Crystal record: Pb2TaO4 (I4/mmm)

This crystal was modelled from Ba2TaO4 (I4/mmm) by replacing Ba by Pb.

Method
Our DFT code relaxed the cell in r2SCAN, with our DFT code's soft PAW datasets, plane waves to 500 eV, Gaussian smearing of 0.1 eV. A copy was also relaxed with the hybrid HSE06 (our DFT code), PBEsol (our DFT code) and the machine-learned potential MACE-MPA-0.

Computing times, on virtual CPUs of a shared AMD EPYC server
Method | k-points | One run
r2SCAN (our DFT code) | 9×9×9 | 40 s on 1 CPU
r2SCAN (VASP) | 9×9×9 | not given
PBEsol (our DFT code) | 9×9×9 | 40 s on 1 CPU
r2SCAN (our DFT code, second run) | 9×9×9 | 26 s on 1 CPU
TM (VASP) | 9×9×9 | not given
HSE06 (our DFT code) | 7×7×7 | 44 s on 4 CPUs
MACE-MPA-0 | n/a | under 1 s on 1 CPU
One run is the wall time to compute the 7-atom cell from scratch, at fixed geometry with those k-points, plus any analysis of its bands, orbitals and charges, which differs between methods.

A machine-learned potential finds that this structure, once disturbed, distorts and gains at least 81 meV per atom. HSE06 tends to make a metal's bands too wide and its moments too large, so a GGA is often nearer to measurement. The density of states is a broadened average over interpolated bands, and can be 20% or more from the value at the Fermi level itself.

Structure
The crystal is tetragonal, I4/mmm (No. 139), with a = 3.982 Å, c = 13.443 Å. Its sites are O 4c (0, 1/2, 0), 4e (0, 0, 0.1491); Pb 4e (0, 0, 0.3356); Ta 2a (0, 0, 0).

Properties
Formation energy (eV/atom): r2SCAN gives −1.910, HSE06 gives −1.707, PBEsol gives −1.798, MACE-MPA-0 gives −1.930
Volume per atom (Å³): r2SCAN gives 15.23, HSE06 gives 15.22, PBEsol gives 14.99, MACE-MPA-0 gives 15.91
Density of states at E_F (states/eV per atom): r2SCAN gives 0.39, HSE06 gives 0.36, PBEsol gives 0.37
Highest phonon at Γ (cm⁻¹): HSE06 gives 569, PBEsol gives 572, MACE-MPA-0 gives 515

It has no band gap in r2SCAN, and the states at the Fermi level are mainly Pb p and Ta d. It has none in HSE06 either.

Stability
At 0 K, PBEsol finds it unstable against strain.